Relaxed structures: CuO

The amount of Pd in CuO was varied, by putting it in place of one Cu atom in cells of 40, 16 and 8 atoms. In each cell the atoms and the lattice relaxed.

CuO (P42/mmc), relaxed in optB88-vdW (Quantum ESPRESSO):
{"group": "P4_2/mmc", "cell": {"a": 2.924, "c": 5.17}, "sites": [["Cu", "2c", 0, 0.5, 0], ["O", "2e", 0, 0, 0.25]]}

CuO (P42/mmc), relaxed in LAK (VASP):
{"group": "P4_2/mmc", "cell": {"a": 2.951, "c": 5.179}, "sites": [["Cu", "2c", 0, 0.5, 0], ["O", "2e", 0, 0, 0.25]]}

Pd substituting for Cu in CuO (P42/mmc), 5% Pd, relaxed in r2SCAN (our DFT code):
{"group": "C2/m", "cell": {"a": 12.976, "b": 10.266, "c": 9.154, "beta": 134.8}, "sites": [["Cu", "2b", 0, 0.5, 0], ["Cu", "4h", 0, 0.2497, 0.5], ["Cu", "4i", 0.0961, 0, 0.7986], ["Cu", "4i", 0.104, 0.5, 0.8046], ["Cu", "4i", 0.1944, 0.5, 0.5923], ["Cu", "4i", 0.2015, 0, 0.6018], ["Cu", "8j", 0.0996, 0.2506, 0.3007], ["Cu", "8j", 0.2014, 0.2508, 0.1007], ["O", "8j", 0.0442, 0.3748, 0.3928], ["O", "8j", 0.0523, 0.1251, 0.4032], ["O", "8j", 0.1488, 0.375, 0.1986], ["O", "8j", 0.159, 0.1283, 0.2121], ["O", "8j", 0.2466, 0.1246, 0.9958], ["Pd", "2a", 0, 0, 0]]}

Pd substituting for Cu in CuO (P42/mmc), 5% Pd, relaxed in PBEsol (our DFT code):
{"group": "C2/m", "cell": {"a": 12.97, "b": 10.199, "c": 9.155, "beta": 134.79}, "sites": [["Cu", "2b", 0, 0.5, 0], ["Cu", "4h", 0, 0.2496, 0.5], ["Cu", "4i", 0.0962, 0, 0.7998], ["Cu", "4i", 0.1035, 0.5, 0.8038], ["Cu", "4i", 0.1948, 0.5, 0.5928], ["Cu", "4i", 0.2013, 0, 0.6015], ["Cu", "8j", 0.0995, 0.2506, 0.3006], ["Cu", "8j", 0.2013, 0.2508, 0.1005], ["O", "8j", 0.0449, 0.3748, 0.3938], ["O", "8j", 0.052, 0.125, 0.4027], ["O", "8j", 0.1491, 0.375, 0.1989], ["O", "8j", 0.1581, 0.128, 0.2108], ["O", "8j", 0.2473, 0.1246, 0.9968], ["Pd", "2a", 0, 0, 0]]}

Pd substituting for Cu in CuO (P42/mmc), 5% Pd, relaxed in HSE06 (our DFT code):
{"group": "C2/m", "cell": {"a": 13.084, "b": 10.232, "c": 9.235, "beta": 134.85}, "sites": [["Cu", "2c", 0, 0, 0.5], ["Cu", "4g", 0, 0.2499, 0], ["Cu", "4i", 0.0948, 0.5, 0.8937], ["Cu", "4i", 0.1045, 0, 0.9038], ["Cu", "4i", 0.1962, 0, 0.2986], ["Cu", "4i", 0.2025, 0.5, 0.3025], ["Cu", "8j", 0.0979, 0.2494, 0.397], ["Cu", "8j", 0.2006, 0.2495, 0.8022], ["O", "8j", 0.0428, 0.1254, 0.195], ["O", "8j", 0.0534, 0.3746, 0.2024], ["O", "8j", 0.1474, 0.1253, 0.5978], ["O", "8j", 0.156, 0.3712, 0.6036], ["O", "8j", 0.2445, 0.3762, 0.9964], ["Pd", "2d", 0, 0.5, 0.5]]}

Pd substituting for Cu in CuO (P42/mmc), 12.5% Pd, relaxed in r2SCAN (our DFT code):
{"group": "Immm", "cell": {"a": 5.788, "b": 5.879, "c": 10.304}, "sites": [["Cu", "2b", 0, 0.5, 0.5], ["Cu", "2c", 0, 0, 0.5], ["Cu", "2d", 0, 0.5, 0], ["Cu", "8k", 0.25, 0.25, 0.25], ["O", "8l", 0, 0.2489, 0.3755], ["O", "8l", 0, 0.2593, 0.1286], ["Pd", "2a", 0, 0, 0]]}

Pd substituting for Cu in CuO (P42/mmc), 12.5% Pd, relaxed in PBEsol (our DFT code):
{"group": "Immm", "cell": {"a": 5.785, "b": 5.877, "c": 10.235}, "sites": [["Cu", "2a", 0, 0, 0], ["Cu", "2b", 0, 0.5, 0.5], ["Cu", "2c", 0, 0, 0.5], ["Cu", "8k", 0.25, 0.25, 0.25], ["O", "8l", 0, 0.2417, 0.1282], ["O", "8l", 0, 0.2511, 0.3755], ["Pd", "2d", 0, 0.5, 0]]}

Pd substituting for Cu in CuO (P42/mmc), 12.5% Pd, relaxed in HSE06 (our DFT code):
{"group": "Immm", "cell": {"a": 5.832, "b": 5.921, "c": 10.269}, "sites": [["Cu", "2b", 0, 0.5, 0.5], ["Cu", "2c", 0, 0, 0.5], ["Cu", "2d", 0, 0.5, 0], ["Cu", "8k", 0.25, 0.25, 0.25], ["O", "8l", 0, 0.2509, 0.3756], ["O", "8l", 0, 0.2538, 0.1294], ["Pd", "2a", 0, 0, 0]]}

Pd substituting for Cu in CuO (P42/mmc), 25% Pd, relaxed in r2SCAN (our DFT code):
{"group": "Fmmm", "cell": {"a": 5.786, "b": 5.969, "c": 10.35}, "sites": [["Cu", "4b", 0, 0, 0.5], ["Cu", "8f", 0.25, 0.25, 0.25], ["O", "16m", 0, 0.2414, 0.3724], ["Pd", "4a", 0, 0, 0]]}

Pd substituting for Cu in CuO (P42/mmc), 25% Pd, relaxed in PBEsol (our DFT code):
{"group": "Fmmm", "cell": {"a": 5.78, "b": 5.965, "c": 10.277}, "sites": [["Cu", "4b", 0, 0, 0.5], ["Cu", "8f", 0.25, 0.25, 0.25], ["O", "16m", 0, 0.2428, 0.3727], ["Pd", "4a", 0, 0, 0]]}

Pd substituting for Cu in CuO (P42/mmc), 25% Pd, relaxed in optB88-vdW (Quantum ESPRESSO):
{"group": "Fmmm", "cell": {"a": 5.84, "b": 6.038, "c": 10.444}, "sites": [["Cu", "4a", 0, 0, 0], ["Cu", "8f", 0.25, 0.25, 0.25], ["O", "16m", 0, 0.2416, 0.1276], ["Pd", "4b", 0, 0, 0.5]]}

Pd substituting for Cu in CuO (P42/mmc), 25% Pd, relaxed in LAK (VASP):
{"group": "Fmmm", "cell": {"a": 5.912, "b": 6.087, "c": 10.471}, "sites": [["Cu", "4a", 0, 0, 0], ["Cu", "8f", 0.25, 0.25, 0.25], ["O", "16m", 0, 0.2407, 0.1278], ["Pd", "4b", 0, 0, 0.5]]}

Pd substituting for Cu in CuO (P42/mmc), 25% Pd, relaxed in HSEsol (our DFT code):
{"group": "Fmmm", "cell": {"a": 5.789, "b": 5.889, "c": 10.211}, "sites": [["Cu", "4a", 0, 0, 0], ["Cu", "8f", 0.25, 0.25, 0.25], ["O", "16m", 0, 0.2414, 0.1276], ["Pd", "4b", 0, 0, 0.5]]}

Pd substituting for Cu in CuO (P42/mmc), 25% Pd, relaxed in HSE06 (our DFT code):
{"group": "Fmmm", "cell": {"a": 5.865, "b": 5.961, "c": 10.297}, "sites": [["Cu", "4a", 0, 0, 0], ["Cu", "8f", 0.25, 0.25, 0.25], ["O", "16m", 0, 0.2421, 0.1276], ["Pd", "4b", 0, 0, 0.5]]}
